Crystal record: W3Al3C2N4 (P3m1)

This crystal was built from W3Mo3C2N4 (P3m1; itself made from MoN by substitution) by replacing Mo by Al.

The geometry is from PBE (VASP, 520 eV cutoff) under symmetry constraints. Values from the machine-learned potential PET-OMat-S follow a separate relaxation.

Computing times, on virtual CPUs of a shared server
Method | k-points | One run
PBE (VASP) | 12×12×2 | 2.1 min on 1 CPU
PET-OMat-S | n/a | under 1 s on 1 CPU
One run is the wall time to compute the 12-atom cell from scratch, at fixed geometry with those k-points, plus any analysis of its bands, orbitals and charges, which differs between methods.

A machine-learned potential finds that this structure, once disturbed, distorts and gains at least 6 meV per atom. The density of states is a broadened average over interpolated bands, and can be 20% or more from the value at the Fermi level itself. The formation energy's elemental references include diamond-cubic C.

The crystal is trigonal (P3m1). Its primitive cell in fractional coordinates:
a, b, c = 2.892, 2.892, 16.184 Å; α, β, γ = 90°, 90°, 120°
C 0 0 0.0882
C 0 0 0.403
N 0.6667 0.3333 0.2473
N 0.6667 0.3333 0.5798
N 0 0 0.7532
N 0.6667 0.3333 0.931
Al 0.3333 0.6667 0.0136
Al 0.3333 0.6667 0.1679
Al 0.3333 0.6667 0.3196
W 0.3333 0.6667 0.4858
W 0.3333 0.6667 0.6658
W 0.3333 0.6667 0.8446

Method | Formation energy (eV/atom) | Volume per atom (Å³) | Bulk modulus (GPa) | Density of states within 0.4 eV of E_F (states/eV per atom)
PBE | −0.265 | 9.77 | n/a | 0.28
PET-OMat-S | −0.296 | 9.75 | 283 | n/a

It has no band gap in PBE, and the states at the Fermi level are mainly W d.

At 0 K, PET-OMat-S finds it unstable, with imaginary vibration in a supercell of 48 atoms (down to 108i cm⁻¹).